Relaxed structures: UTcC2

The amount of N in UTcC2 was varied, by putting it in place of one C atom (next to 2 Tc and 4 U) in cells of 32 and 16 atoms. In each cell the atoms and the lattice relaxed.

UTcC2 (Pnma), relaxed in LDA:
{"group": "Pnma", "cell": {"a": 5.528, "b": 3.092, "c": 10.911}, "sites": [["C", "4c", 0.1637, 0.25, 0.7548], ["C", "4c", 0.2415, 0.25, 0.4926], ["Tc", "4c", 0.0803, 0.75, 0.3971], ["U", "4c", 0.0824, 0.25, 0.1419]]}

UTcC2 (Pnma), relaxed in HSE06:
{"group": "Pnma", "cell": {"a": 5.521, "b": 3.127, "c": 10.929}, "sites": [["C", "4c", 0.1545, 0.25, 0.756], ["C", "4c", 0.2448, 0.25, 0.4941], ["Tc", "4c", 0.0864, 0.75, 0.399], ["U", "4c", 0.0846, 0.25, 0.1431]]}

N substituting for C (next to 2 Tc and 4 U) in UTcC2 (Pnma), 6.25% N, relaxed in r2SCAN:
32
Lattice="0 -6.2943 0 5.5917 -3.1472 -0.019 -0.0373 3.1472 11.0126" pbc="T T T"
C 4.146 -5.508 0.054
C 4.133 -2.36 0.06
Tc 3.238 -7.072 1.103
Tc 3.238 -3.943 1.103
U 0.448 -5.508 1.568
U 0.448 -2.36 1.573
C 4.684 -7.078 2.673
C 4.684 -3.937 2.673
C 1.893 -3.933 2.807
C 1.893 -0.788 2.807
U 3.255 -5.508 3.927
U 3.246 -2.36 3.928
Tc 0.459 -3.945 4.382
Tc 0.459 -0.776 4.382
C 1.352 -5.508 5.434
C 1.354 -2.36 5.428
C 4.234 -7.086 5.565
C 4.234 -3.929 5.565
Tc 5.175 -5.508 6.568
Tc 5.13 -2.36 6.609
U 2.337 -3.954 7.084
U 2.337 -0.767 7.084
N 3.676 -5.508 8.201
C 3.659 -2.36 8.186
C 0.866 -2.36 8.311
C 0.866 0.787 8.329
U 5.07 -3.945 9.407
U 5.07 -0.776 9.407
Tc 2.281 -2.36 9.893
Tc 2.254 0.787 9.925
C 1.376 -3.932 10.932
C 1.376 -0.789 10.932

N substituting for C (next to 2 Tc and 4 U) in UTcC2 (Pnma), 6.25% N, relaxed in PBEsol:
32
Lattice="0 -6.2169 0 5.5429 -3.1085 -0.0151 -0.0295 3.1085 10.9555" pbc="T T T"
C 4.113 -5.44 0.057
C 4.099 -2.331 0.065
Tc 3.209 -6.986 1.114
Tc 3.209 -3.894 1.114
U 0.448 -5.44 1.552
U 0.449 -2.331 1.555
C 4.631 -6.992 2.671
C 4.631 -3.887 2.671
C 1.863 -3.885 2.786
C 1.863 -0.778 2.786
U 3.228 -5.44 3.916
U 3.223 -2.331 3.919
Tc 0.45 -3.892 4.347
Tc 0.45 -0.771 4.347
C 1.341 -5.44 5.403
C 1.341 -2.331 5.404
C 4.2 -6.998 5.539
C 4.2 -3.881 5.539
Tc 5.125 -5.44 6.561
Tc 5.092 -2.331 6.59
U 2.319 -3.905 7.039
U 2.319 -0.758 7.039
N 3.656 -5.44 8.169
C 3.648 -2.331 8.155
C 0.884 -2.331 8.26
C 0.872 0.777 8.278
U 5.033 -3.899 9.37
U 5.033 -0.764 9.37
Tc 2.277 -2.331 9.831
Tc 2.253 0.777 9.851
C 1.377 -3.885 10.875
C 1.377 -0.778 10.875

N substituting for C (next to 2 Tc and 4 U) in UTcC2 (Pnma), 6.25% N, relaxed in HSE06:
32
Lattice="0 -6.2291 0 5.5242 -3.1146 -0.0305 -0.0598 3.1146 10.9449" pbc="T T T"
C 4.11 -5.45 0.036
C 4.099 -2.336 0.038
Tc 3.22 -7 1.076
Tc 3.22 -3.901 1.076
U 0.451 -5.45 1.563
U 0.451 -2.336 1.567
C 4.647 -7.006 2.636
C 4.647 -3.895 2.636
C 1.893 -3.891 2.782
C 1.893 -0.781 2.782
U 3.208 -5.45 3.895
U 3.201 -2.336 3.893
Tc 0.466 -3.905 4.354
Tc 0.466 -0.767 4.354
C 1.324 -2.336 5.402
C 1.325 0.779 5.419
C 4.153 -3.886 5.503
C 4.153 -0.786 5.503
Tc 5.056 -5.45 6.521
Tc 5.014 -2.336 6.563
U 2.283 -3.908 7.036
U 2.283 -0.764 7.036
N 3.604 -5.45 8.15
C 3.568 -2.336 8.138
C 0.825 -2.336 8.261
C 0.828 0.779 8.278
U 4.987 -3.902 9.331
U 4.987 -0.77 9.331
Tc 2.218 -2.336 9.847
Tc 2.2 0.779 9.876
C 1.326 -3.892 10.874
C 1.326 -0.78 10.874

N substituting for C (next to 2 Tc and 4 U) in UTcC2 (Pnma), 12.5% N, relaxed in r2SCAN:
16
Lattice="0 -3.1372 0 -5.5988 0 0.0411 0.081 0 -11.02" pbc="T T T"
C -1.389 -2.353 -10.947
Tc -2.295 -0.784 -9.892
U -5.088 -2.353 -9.408
C -0.844 -0.784 -8.324
C -3.634 -0.784 -8.179
U -2.273 -2.353 -7.058
Tc -5.059 -0.784 -6.601
C -4.166 -2.353 -5.542
C -1.284 -0.784 -5.433
Tc -0.339 -2.353 -4.429
U -3.178 -0.784 -3.885
N -1.866 -2.353 -2.786
C -4.682 -2.353 -2.655
U -0.507 -0.784 -1.605
Tc -3.324 -2.353 -1.048
C -4.215 -0.784 -0.039

N substituting for C (next to 2 Tc and 4 U) in UTcC2 (Pnma), 12.5% N, relaxed in PBEsol:
16
Lattice="0 -3.1014 0 -5.5459 0 0.0337 0.0661 0 -10.9606" pbc="T T T"
C -1.383 -2.326 -10.887
Tc -2.284 -0.775 -9.826
U -5.046 -2.326 -9.373
C -0.858 -0.775 -8.271
C -3.623 -0.775 -8.149
U -2.26 -2.326 -7.015
Tc -5.029 -0.775 -6.585
C -4.141 -2.326 -5.518
C -1.28 -0.775 -5.406
Tc -0.353 -2.326 -4.384
U -3.156 -0.775 -3.879
N -1.847 -2.326 -2.765
C -4.631 -2.326 -2.656
U -0.502 -0.775 -1.586
Tc -3.28 -2.326 -1.069
C -4.164 -0.775 -0.046

N substituting for C (next to 2 Tc and 4 U) in UTcC2 (Pnma), 12.5% N, relaxed in LDA:
16
Lattice="0 -3.0807 0 -5.5253 0 0.0305 0.0597 0 -10.9188" pbc="T T T"
C -1.386 -2.311 -10.843
Tc -2.282 -0.77 -9.786
U -5.032 -2.311 -9.342
C -0.864 -0.77 -8.239
C -3.619 -0.77 -8.121
U -2.258 -2.311 -6.988
Tc -5.02 -0.77 -6.565
C -4.137 -2.311 -5.502
C -1.276 -0.77 -5.383
Tc -0.356 -2.311 -4.361
U -3.147 -0.77 -3.867
N -1.839 -2.311 -2.753
C -4.611 -2.311 -2.651
U -0.498 -0.77 -1.579
Tc -3.26 -2.311 -1.075
C -4.141 -0.77 -0.052

N substituting for C (next to 2 Tc and 4 U) in UTcC2 (Pnma), 12.5% N, relaxed in HSE06:
16
Lattice="0 -3.1017 0 -5.5319 0 0.067 0.1313 0 -10.9658" pbc="T T T"
C -1.312 -2.326 -10.903
Tc -2.216 -0.775 -9.85
U -4.982 -2.326 -9.331
C -0.777 -0.775 -8.293
C -3.524 -0.775 -8.13
U -2.219 -2.326 -7.013
Tc -4.944 -0.775 -6.549
C -4.09 -2.326 -5.478
C -1.26 -0.775 -5.425
Tc -0.355 -2.326 -4.403
U -3.12 -0.775 -3.842
N -1.824 -2.326 -2.761
C -4.604 -2.326 -2.616
U -0.494 -0.775 -1.614
Tc -3.291 -2.326 -0.98
C -4.193 -0.775 -0.003
